Relaxed structures: YScAlN3

Films of YScAlN3 with (11-20) faces were cut to different thicknesses. Each has the bulk's composition, and bare surfaces. The in-plane lattice was held at the bulk's, and all atoms relaxed.

The (11-20) surface of YScAlN3 (P3m1), 4.8 Å film, relaxed in PBE (Quantum ESPRESSO):
18
Lattice="7.772 0 0 0 5.5587 0 0 0 16.2093" pbc="T T F"
Y 0.082 2.453 6.351
N 1.406 0.754 6.516
N 6.005 5.076 6.536
Sc 2.838 4.598 6.581
N 4.056 2.727 6.66
Al 5.084 1.109 6.814
N 3.844 0.002 8.105
Sc 2.629 1.788 8.105
N 6.438 2.085 8.105
N 1.391 3.555 8.105
Al 5.142 3.81 8.105
Y 7.677 5.356 8.105
Al 5.084 1.109 9.395
N 4.056 2.727 9.55
Sc 2.838 4.598 9.628
N 1.406 0.754 9.693
N 6.005 5.076 9.673
Y 0.082 2.453 9.858

The (11-20) surface of YScAlN3 (P3m1), 6.4 Å film, relaxed in PBE (Quantum ESPRESSO):
24
Lattice="7.772 0 0 0 5.5587 0 0 0 17.8139" pbc="T T F"
Y 0.099 2.632 6.248
N 6.138 4.965 6.508
N 1.4 0.85 6.569
N 4.01 2.561 6.59
Sc 2.662 4.698 6.587
Al 5.116 0.966 6.998
Al 5.181 3.692 7.468
N 6.452 2.098 7.824
N 1.342 3.648 7.825
Sc 2.683 1.847 8.002
N 3.861 5.441 8.023
Y 7.688 5.513 8.025
N 3.861 2.662 9.79
Y 7.688 2.734 9.789
Sc 2.683 4.626 9.812
N 1.342 0.869 9.989
N 6.452 4.877 9.99
Al 5.181 0.912 10.346
Al 5.116 3.745 10.816
Sc 2.662 1.919 11.226
N 1.4 3.629 11.245
N 4.01 5.341 11.224
N 6.138 2.186 11.306
Y 0.099 5.412 11.566

The (11-20) surface of YScAlN3 (P3m1), 8.0 Å film, relaxed in PBE (Quantum ESPRESSO):
30
Lattice="7.772 0 0 0 5.5587 0 0 0 19.4185" pbc="T T F"
Y 0.182 2.603 6.219
N 1.46 0.842 6.464
Sc 2.945 4.605 6.632
N 5.893 5.004 6.593
N 4.026 2.705 6.725
Al 5.105 1.107 6.942
N 6.514 2.083 7.824
N 1.412 3.652 7.913
Y 7.688 5.486 7.897
Al 5.2 3.702 8.018
Sc 2.625 1.824 8.068
N 3.853 5.555 8.233
Al 4.888 0.694 9.709
N 1.265 0.856 9.709
N 4.095 2.611 9.709
Y 7.651 2.706 9.709
Sc 2.571 4.605 9.709
N 6.192 4.686 9.709
N 3.853 5.555 11.186
Sc 2.625 1.824 11.35
Al 5.2 3.702 11.401
N 1.412 3.652 11.505
Y 7.688 5.486 11.522
N 6.514 2.083 11.595
Al 5.105 1.107 12.477
N 4.026 2.705 12.693
Sc 2.945 4.605 12.787
N 5.893 5.004 12.826
N 1.46 0.842 12.954
Y 0.182 2.603 13.2

The (11-20) surface of YScAlN3 (P3m1), 9.6 Å film, relaxed in PBE (Quantum ESPRESSO):
36
Lattice="7.772 0 0 0 5.5587 0 0 0 21.0232" pbc="T T F"
Y 0.273 2.624 6.155
N 1.531 0.844 6.458
N 6.003 5.104 6.503
Sc 2.937 4.667 6.664
N 4.072 2.761 6.778
Al 5.148 1.148 6.993
N 6.585 2.158 7.702
N 1.427 3.664 7.834
Al 5.321 3.847 7.781
Y 7.762 5.516 7.836
Sc 2.681 1.848 8.072
N 3.932 0.032 8.226
Y 7.576 2.692 9.673
Sc 2.516 4.536 9.741
N 6.137 4.575 9.688
N 1.235 0.835 9.757
N 3.81 2.515 9.824
Al 4.887 0.663 9.971
Al 4.887 3.442 11.052
N 3.81 5.294 11.199
Sc 2.516 1.756 11.282
N 6.137 1.796 11.335
N 1.235 3.614 11.266
Y 7.576 5.472 11.35
N 3.932 2.811 12.798
Sc 2.681 4.627 12.951
N 1.427 0.885 13.189
Al 5.321 1.067 13.243
Y 7.762 2.736 13.187
N 6.585 4.938 13.321
Al 5.148 3.927 14.03
N 4.072 5.541 14.245
Sc 2.937 1.888 14.359
N 6.003 2.325 14.52
N 1.531 3.623 14.565
Y 0.273 5.404 14.868
